Hexagonal MgAuP from first principles

MgAuP was modelled from MgAgP (P-62m; itself made from CaAgP by substitution) by replacing Ag by Au.

We optimised the atoms and lattice with plane-wave PBE in our DFT code, keeping the symmetry. For comparison we relaxed it with the machine-learned potential PET-OMat-S.

Computing times, on virtual CPUs of a shared Intel Xeon (Granite Rapids) server
Method | k-points | One run
PBE (our DFT code) | 5×5×8 | 66 s on 1 CPU
r2SCAN (VASP) | 5×5×8 | not given
HSEsol (VASP) | 3×3×4 | not given
PET-OMat-S | n/a | under 1 s on 1 CPU
One run is the wall time to compute the 9-atom cell from scratch, at fixed geometry with those k-points, plus any analysis of its bands, orbitals and charges, which differs between methods.

A machine-learned potential finds that this structure, once disturbed, distorts and gains at least 24 meV per atom. The density of states is a broadened average over interpolated bands, and can be 20% or more from the value at the Fermi level itself. The formation energy's elemental references include orthorhombic P.

Hexagonal, P-62m (No. 189), with a = 6.863 Å, c = 3.910 Å
Mg 3g (0, 0.6028, 1/2)
P 1b (0, 0, 1/2), 2c (1/3, 2/3, 0)
Au 3f (0, 0.2782, 0)

Formation energy (eV/atom): PBE gives −0.319, PET-OMat-S gives −0.310
Volume per atom (Å³): PBE gives 17.72, PET-OMat-S gives 17.73
Density of states at E_F (states/eV per atom): PBE gives 0.15
Highest phonon at Γ (cm⁻¹): PBE gives 303, PET-OMat-S gives 299

It has no band gap in PBE.

At 0 K, PBE finds it unstable, with imaginary vibration at the zone centre (down to 81i cm⁻¹).